Relaxed structures: Nb4V2C3

In Nb4V2C3, every Nb atom was replaced by Ti, Zr or Mo. Each began in the structure of Nb4V2C3, and the atoms and the lattice relaxed within its symmetry.

Nb4V2C3 (P31m), relaxed in optB88-vdW (VASP):
{"group": "P31m", "cell": {"a": 5.306, "c": 4.843}, "sites": [["C", "3c", 0, 0.338, 0.0116], ["Nb", "1a", 0, 0, 0.2583], ["Nb", "3c", 0, 0.6629, 0.7428], ["V", "2b", "1/3", "2/3", 0.2393]]}

Nb4V2C3 (P31m), relaxed in SCAN (VASP):
{"group": "P31m", "cell": {"a": 5.304, "c": 4.849}, "sites": [["C", "3c", 0, 0.3391, 0.0134], ["Nb", "1a", 0, 0, 0.2591], ["Nb", "3c", 0, 0.6636, 0.7425], ["V", "2b", "1/3", "2/3", 0.2366]]}

Nb4V2C3 (P31m), relaxed in mBEEF (VASP):
{"group": "P31m", "cell": {"a": 5.267, "c": 4.815}, "sites": [["C", "3c", 0, 0.337, 0.0103], ["Nb", "1a", 0, 0, 0.2559], ["Nb", "3c", 0, 0.663, 0.7441], ["V", "2b", "1/3", "2/3", 0.2405]]}

Nb4V2C3 (P31m), relaxed in HSE06 (our DFT code):
{"group": "P31m", "cell": {"a": 5.256, "c": 4.824}, "sites": [["C", "3c", 0, 0.3397, 0.0129], ["Nb", "1a", 0, 0, 0.2556], ["Nb", "3c", 0, 0.6637, 0.7436], ["V", "2b", "1/3", "2/3", 0.2374]]}

Nb4V2C3 (P31m), relaxed in HISS (our DFT code):
{"group": "P31m", "cell": {"a": 5.235, "c": 4.815}, "sites": [["C", "3c", 0, 0.3406, 0.014], ["Nb", "1a", 0, 0, 0.2542], ["Nb", "3c", 0, 0.6636, 0.7429], ["V", "2b", "1/3", "2/3", 0.2375]]}

Ti4V2C3 (P31m), relaxed in PBEsol (our DFT code):
{"group": "P31m", "cell": {"a": 5.132, "c": 4.721}, "sites": [["C", "3c", 0, 0.338, 0.0077], ["Ti", "1a", 0, 0, 0.2533], ["Ti", "3c", 0, 0.6637, 0.7494], ["V", "2b", "1/3", "2/3", 0.2377]]}

Ti4V2C3 (P31m), relaxed in optB88-vdW (VASP):
{"group": "P31m", "cell": {"a": 5.182, "c": 4.741}, "sites": [["C", "3c", 0, 0.3381, 0.008], ["Ti", "1a", 0, 0, 0.2541], ["Ti", "3c", 0, 0.6629, 0.7471], ["V", "2b", "1/3", "2/3", 0.2404]]}

Ti4V2C3 (P31m), relaxed in SCAN (VASP):
{"group": "P31m", "cell": {"a": 5.179, "c": 4.725}, "sites": [["C", "3c", 0, 0.3384, 0.0086], ["Ti", "1a", 0, 0, 0.2528], ["Ti", "3c", 0, 0.6621, 0.7474], ["V", "2b", "1/3", "2/3", 0.2396]]}

Ti4V2C3 (P31m), relaxed in mBEEF (VASP):
{"group": "P31m", "cell": {"a": 5.163, "c": 4.722}, "sites": [["C", "3c", 0, 0.3374, 0.0074], ["Ti", "1a", 0, 0, 0.253], ["Ti", "3c", 0, 0.6624, 0.7473], ["V", "2b", "1/3", "2/3", 0.2414]]}

Ti4V2C3 (P31m), relaxed in HSE06 (our DFT code):
{"group": "P31m", "cell": {"a": 5.142, "c": 4.724}, "sites": [["C", "3c", 0, 0.3394, 0.009], ["Ti", "1a", 0, 0, 0.2507], ["Ti", "3c", 0, 0.6616, 0.7479], ["V", "2b", "1/3", "2/3", 0.2392]]}

Ti4V2C3 (P31m), relaxed in HISS (our DFT code):
{"group": "P31m", "cell": {"a": 5.132, "c": 4.708}, "sites": [["C", "3c", 0, 0.3404, 0.0101], ["Ti", "1a", 0, 0, 0.2511], ["Ti", "3c", 0, 0.6625, 0.7484], ["V", "2b", "1/3", "2/3", 0.2367]]}

Zr4V2C3 (P31m), relaxed in PBEsol (our DFT code):
{"group": "P31m", "cell": {"a": 5.451, "c": 5.092}, "sites": [["C", "3c", 0, 0.3448, 0.0204], ["V", "2b", "1/3", "2/3", 0.2165], ["Zr", "1a", 0, 0, 0.2591], ["Zr", "3c", 0, 0.6624, 0.7489]]}

Zr4V2C3 (P31m), relaxed in optB88-vdW (VASP):
{"group": "P31m", "cell": {"a": 5.509, "c": 5.116}, "sites": [["C", "3c", 0, 0.3452, 0.0215], ["V", "2b", "1/3", "2/3", 0.2188], ["Zr", "1a", 0, 0, 0.2594], ["Zr", "3c", 0, 0.6611, 0.7462]]}

Zr4V2C3 (P31m), relaxed in SCAN (VASP):
{"group": "P31m", "cell": {"a": 5.501, "c": 5.11}, "sites": [["C", "3c", 0, 0.3455, 0.0213], ["V", "2b", "1/3", "2/3", 0.2173], ["Zr", "1a", 0, 0, 0.2579], ["Zr", "3c", 0, 0.6615, 0.7479]]}

Zr4V2C3 (P31m), relaxed in mBEEF (VASP):
{"group": "P31m", "cell": {"a": 5.504, "c": 5.108}, "sites": [["C", "3c", 0, 0.3435, 0.0197], ["V", "2b", "1/3", "2/3", 0.2163], ["Zr", "1a", 0, 0, 0.2576], ["Zr", "3c", 0, 0.6616, 0.7503]]}

Zr4V2C3 (P31m), relaxed in HSE06 (our DFT code):
{"group": "P31m", "cell": {"a": 5.478, "c": 5.116}, "sites": [["C", "3c", 0, 0.3472, 0.0224], ["V", "2b", "1/3", "2/3", 0.2139], ["Zr", "1a", 0, 0, 0.2584], ["Zr", "3c", 0, 0.6623, 0.7489]]}

Zr4V2C3 (P31m), relaxed in HISS (our DFT code):
{"group": "P31m", "cell": {"a": 5.475, "c": 5.105}, "sites": [["C", "3c", 0, 0.3487, 0.0239], ["V", "2b", "1/3", "2/3", 0.2142], ["Zr", "1a", 0, 0, 0.2576], ["Zr", "3c", 0, 0.6618, 0.7475]]}

Mo4V2C3 (P31m), relaxed in PBEsol (our DFT code):
{"group": "P31m", "cell": {"a": 5.17, "c": 4.558}, "sites": [["C", "3c", 0, 0.3396, 0.0076], ["Mo", "1a", 0, 0, 0.251], ["Mo", "3c", 0, 0.6681, 0.7459], ["V", "2b", "1/3", "2/3", 0.2442]]}

Mo4V2C3 (P31m), relaxed in optB88-vdW (VASP):
{"group": "P31m", "cell": {"a": 5.223, "c": 4.596}, "sites": [["C", "3c", 0, 0.3396, 0.0082], ["Mo", "1a", 0, 0, 0.252], ["Mo", "3c", 0, 0.6678, 0.7441], ["V", "2b", "1/3", "2/3", 0.2456]]}

Mo4V2C3 (P31m), relaxed in SCAN (VASP):
{"group": "P31m", "cell": {"a": 5.198, "c": 4.565}, "sites": [["C", "3c", 0, 0.3398, 0.0083], ["Mo", "1a", 0, 0, 0.2531], ["Mo", "3c", 0, 0.6686, 0.7442], ["V", "2b", "1/3", "2/3", 0.2448]]}

Mo4V2C3 (P31m), relaxed in mBEEF (VASP):
{"group": "P31m", "cell": {"a": 5.18, "c": 4.554}, "sites": [["C", "3c", 0, 0.3389, 0.0068], ["Mo", "1a", 0, 0, 0.2488], ["Mo", "3c", 0, 0.667, 0.7449], ["V", "2b", "1/3", "2/3", 0.248]]}

Mo4V2C3 (P31m), relaxed in HSE06 (our DFT code):
{"group": "P31m", "cell": {"a": 5.169, "c": 4.543}, "sites": [["C", "3c", 0, 0.3407, 0.0089], ["Mo", "1a", 0, 0, 0.2486], ["Mo", "3c", 0, 0.6678, 0.7459], ["V", "2b", "1/3", "2/3", 0.2435]]}

Mo4V2C3 (P31m), relaxed in HISS (our DFT code):
{"group": "P31m", "cell": {"a": 5.147, "c": 4.524}, "sites": [["C", "3c", 0, 0.3412, 0.0098], ["Mo", "1a", 0, 0, 0.2473], ["Mo", "3c", 0, 0.6673, 0.7451], ["V", "2b", "1/3", "2/3", 0.244]]}

Zr4V2C3 (P31m), held on the lattice of Nb4V2C3, relaxed in r2SCAN (our DFT code):
{"group": "P31m", "cell": {"a": 5.293, "c": 4.845}, "sites": [["C", "3c", 0, 0.3457, 0.0226], ["V", "2b", "1/3", "2/3", 0.2309], ["Zr", "1a", 0, 0, 0.2692], ["Zr", "3c", 0, 0.6597, 0.7337]]}

Zr4V2C3 (P31m), held on the lattice of Nb4V2C3, relaxed in PBEsol (our DFT code):
{"group": "P31m", "cell": {"a": 5.257, "c": 4.81}, "sites": [["C", "3c", 0, 0.3449, 0.0216], ["V", "2b", "1/3", "2/3", 0.2315], ["Zr", "1a", 0, 0, 0.2692], ["Zr", "3c", 0, 0.6605, 0.7343]]}

Zr4V2C3 (P31m), held on the lattice of Nb4V2C3, relaxed in optB88-vdW (VASP):
{"group": "P31m", "cell": {"a": 5.306, "c": 4.843}, "sites": [["C", "3c", 0, 0.3454, 0.0224], ["V", "2b", "1/3", "2/3", 0.233], ["Zr", "1a", 0, 0, 0.2689], ["Zr", "3c", 0, 0.6597, 0.7326]]}

Zr4V2C3 (P31m), held on the lattice of Nb4V2C3, relaxed in SCAN (VASP):
{"group": "P31m", "cell": {"a": 5.304, "c": 4.85}, "sites": [["C", "3c", 0, 0.3457, 0.0226], ["V", "2b", "1/3", "2/3", 0.2309], ["Zr", "1a", 0, 0, 0.268], ["Zr", "3c", 0, 0.6596, 0.7341]]}

Zr4V2C3 (P31m), held on the lattice of Nb4V2C3, relaxed in mBEEF (VASP):
{"group": "P31m", "cell": {"a": 5.267, "c": 4.815}, "sites": [["C", "3c", 0, 0.3445, 0.0205], ["V", "2b", "1/3", "2/3", 0.2351], ["Zr", "1a", 0, 0, 0.268], ["Zr", "3c", 0, 0.6596, 0.7334]]}

Zr4V2C3 (P31m), held on the lattice of Nb4V2C3, relaxed in HSE06 (our DFT code):
{"group": "P31m", "cell": {"a": 5.256, "c": 4.824}, "sites": [["C", "3c", 0, 0.3469, 0.0235], ["V", "2b", "1/3", "2/3", 0.2308], ["Zr", "1a", 0, 0, 0.2685], ["Zr", "3c", 0, 0.6595, 0.7332]]}

Zr4V2C3 (P31m), held on the lattice of Nb4V2C3, relaxed in HISS (our DFT code):
{"group": "P31m", "cell": {"a": 5.235, "c": 4.815}, "sites": [["C", "3c", 0, 0.3478, 0.0246], ["V", "2b", "1/3", "2/3", 0.2305], ["Zr", "1a", 0, 0, 0.2684], ["Zr", "3c", 0, 0.6588, 0.7322]]}
